Relaxed structures: GaIn3PAs3

One point defect at a time was put into GaIn3PAs3: As vacancy (next to 2 Ga and 2 In); As interstitial. The perfect cell has 32 atoms. Its lattice was held, and the atoms relaxed.

A neutral As vacancy (next to 2 Ga and 2 In) in GaIn3PAs3 (Amm2), 32-atom cell, spin-polarized, relaxed in PBE (VASP):
{"group": "Imm2", "cell": {"a": 8.524, "b": 17.019, "c": 12.06}, "sites": [["As", "2b", 0, 0.5, 0.9958], ["As", "4d", 0, 0.2581, 0.9961], ["As", "8e", 0.2434, 0.3819, 0.7519], ["As", "8e", 0.2455, 0.1247, 0.7592], ["Ga", "4d", 0, 0.15, 0.8599], ["Ga", "4d", 0, 0.3808, 0.8691], ["In", "4c", 0.203, 0, 0.0976], ["In", "4c", 0.2395, 0, 0.6238], ["In", "4d", 0, 0.1272, 0.3778], ["In", "4d", 0, 0.379, 0.3924], ["In", "8e", 0.2438, 0.2534, 0.6285], ["P", "2a", 0, 0, 0.4976], ["P", "2b", 0, 0.5, 0.5169], ["P", "4d", 0, 0.2495, 0.5036]]}

A neutral As interstitial in GaIn3PAs3 (Amm2), 32-atom cell, spin-polarized, relaxed in PBE (VASP):
33
Lattice="0 -8.524 0 8.5094 -4.262 6.0298 -8.5094 4.262 6.0298" pbc="T T T"
Ga 1.791 -8.469 1.546
As -2.101 -6.396 2.838
As -2.131 -1.875 2.84
As 2.08 -6.39 2.888
As 1.939 -2.004 3.058
In -4.282 -1.897 4.405
In -4.266 2.052 4.369
In 4.171 -10.518 4.5
In 4.229 -6.386 4.459
In -0.019 -6.336 4.508
In -0.154 -2.052 4.621
As -3.202 -4.05 5.443
As 8.421 -12.658 5.996
P -0.041 -8.422 6.005
P 4.236 -8.433 5.988
As 4.305 -4.196 6.028
P -4.296 0.068 6.015
As 0.202 -4.214 6.141
As -4.674 -5.301 6.922
In 2.11 -8.415 7.423
Ga 6.393 -4.148 7.398
In 6.357 -8.387 7.452
Ga 2.277 -4.178 7.473
In -6.444 0.125 7.483
In -2.149 0.131 7.452
Ga -1.822 -4.141 7.559
As 2.094 -6.212 8.92
As -2.122 -2.092 8.934
As 2.101 -2.117 8.889
As -2.18 -6.185 8.952
In -0.036 -6.208 10.508
In 0.001 -2.077 10.527
P -0.024 -4.148 12.023
